Relaxed structures: InGaP2

In InGaP2, every P atom was replaced by N, As or Sb. Each began in the structure of InGaP2, and the atoms and the lattice relaxed within its symmetry.

InGaP2 (P-4m2), relaxed in PBE (Quantum ESPRESSO):
{"group": "P-4m2", "cell": {"a": 4.046, "c": 5.769}, "sites": [["Ga", "1c", 0.5, 0.5, 0.5], ["In", "1a", 0, 0, 0], ["P", "2g", 0, 0.5, 0.2709]]}

InGaP2 (P-4m2), relaxed in PBE+D3(BJ) (VASP):
{"group": "P-4m2", "cell": {"a": 3.996, "c": 5.703}, "sites": [["Ga", "1c", 0.5, 0.5, 0.5], ["In", "1a", 0, 0, 0], ["P", "2g", 0, 0.5, 0.2713]]}

InGaN2 (P-4m2), relaxed in PBE+D3(BJ) (VASP):
{"group": "P-4m2", "cell": {"a": 3.354, "c": 4.809}, "sites": [["Ga", "1c", 0.5, 0.5, 0.5], ["In", "1a", 0, 0, 0], ["N", "2g", 0, 0.5, 0.2798]]}

InGaAs2 (P-4m2), relaxed in PBE+D3(BJ) (VASP):
{"group": "P-4m2", "cell": {"a": 4.162, "c": 5.928}, "sites": [["As", "2g", 0, 0.5, 0.2698], ["Ga", "1c", 0.5, 0.5, 0.5], ["In", "1a", 0, 0, 0]]}

InGaSb2 (P-4m2), relaxed in PBE (Quantum ESPRESSO):
{"group": "P-4m2", "cell": {"a": 4.546, "c": 6.437}, "sites": [["Ga", "1c", 0.5, 0.5, 0.5], ["In", "1a", 0, 0, 0], ["Sb", "2g", 0, 0.5, 0.267]]}

InGaSb2 (P-4m2), relaxed in PBE+D3(BJ) (VASP):
{"group": "P-4m2", "cell": {"a": 4.481, "c": 6.35}, "sites": [["Ga", "1c", 0.5, 0.5, 0.5], ["In", "1a", 0, 0, 0], ["Sb", "2g", 0, 0.5, 0.2673]]}

InGaSb2 (P-4m2), relaxed in LDA (SIESTA):
{"group": "P-4m2", "cell": {"a": 4.444, "c": 6.292}, "sites": [["Ga", "1c", 0.5, 0.5, 0.5], ["In", "1a", 0, 0, 0], ["Sb", "2g", 0, 0.5, 0.2667]]}

InGaAs2 (P-4m2), held on the lattice of InGaP2, relaxed in PBE (Quantum ESPRESSO):
{"group": "P-4m2", "cell": {"a": 4.046, "c": 5.769}, "sites": [["As", "2g", 0, 0.5, 0.271], ["Ga", "1c", 0.5, 0.5, 0.5], ["In", "1a", 0, 0, 0]]}

InGaAs2 (P-4m2), held on the lattice of InGaP2, relaxed in PBE+D3(BJ) (VASP):
{"group": "P-4m2", "cell": {"a": 3.996, "c": 5.703}, "sites": [["As", "2g", 0, 0.5, 0.2713], ["Ga", "1c", 0.5, 0.5, 0.5], ["In", "1a", 0, 0, 0]]}

InGaAs2 (P-4m2), held on the lattice of InGaP2, relaxed in r2SCAN (VASP):
{"group": "P-4m2", "cell": {"a": 4.002, "c": 5.713}, "sites": [["As", "2g", 0, 0.5, 0.2713], ["Ga", "1c", 0.5, 0.5, 0.5], ["In", "1a", 0, 0, 0]]}

InGaAs2 (P-4m2), held on the lattice of InGaP2, relaxed in LDA (SIESTA):
{"group": "P-4m2", "cell": {"a": 3.98, "c": 5.668}, "sites": [["As", "2g", 0, 0.5, 0.2706], ["Ga", "1c", 0.5, 0.5, 0.5], ["In", "1a", 0, 0, 0]]}
